CsKNa2Cd4P4 (I4mm)

CsKNa2Cd4P4 was modelled from KNaMg2Bi2 (P4mm) by replacing 50% of the K by Cs in an ordered pattern, then replacing Bi by P, then replacing Mg by Cd.

Structure relaxed by r2SCAN in the program VASP. Also run on that structure: the hybrid HSE06 (Quantum ESPRESSO). Relaxed separately: PBEsol (VASP) and the machine-learned potential PET-OMAD-S.

Computing times, on virtual CPUs of a shared Intel Xeon server
Method | k-points | One run
r2SCAN (VASP) | 4×4×4 | not given
PBEsol (VASP) | 4×4×4 | not given
LAK (VASP) | 4×4×4 | not given
HSE06 (Quantum ESPRESSO) | 2×2×2 | 18 min on 16 CPUs
M06-SX (VASP) | 2×2×2 | not given
PET-OMAD-S | n/a | under 1 s on 1 CPU
One run is the wall time to compute the 12-atom cell from scratch, at fixed geometry with those k-points, plus any analysis of its bands, orbitals and charges, which differs between methods.

The formation energy's elemental references include orthorhombic P.

The crystal is tetragonal (I4mm). Its primitive cell in extended XYZ format, in Å:
12
Lattice="-4.3845 4.3845 0 -4.3845 -4.3845 0 4.3845 0 8.2897" pbc="T T T"
Na -2.192 -2.192 2.895
Na -2.192 2.192 2.895
Cd 2.209 0 5.263
Cd -2.209 0 5.263
Cd 0 2.209 5.263
Cd 0 -2.209 5.263
Cs 0 0 0.156
K 0 0 8.207
P 0 0 3.649
P -4.385 0 3.503
P -2.192 -2.192 6.803
P -2.192 2.192 6.803

Property | Method and value
Band gap (eV) | r2SCAN gives 0.65, HSE06 gives 0.79, PBEsol gives 0.24
Formation energy (eV/atom) | r2SCAN gives −0.399, PBEsol gives −0.296, PET-OMAD-S gives −0.304
Volume per atom (Å³) | r2SCAN gives 26.56, PBEsol gives 25.51, PET-OMAD-S gives 25.55
Bulk modulus (GPa) | PET-OMAD-S gives 21
Harmonic-mean electron mass (m_e) | r2SCAN gives 0.122

In r2SCAN the gap is nearly direct; the valence edge is mainly P p; the conduction edge is mainly P s and Cd s.

At 0 K, PET-OMAD-S finds no imaginary vibration in a supercell of 48 atoms.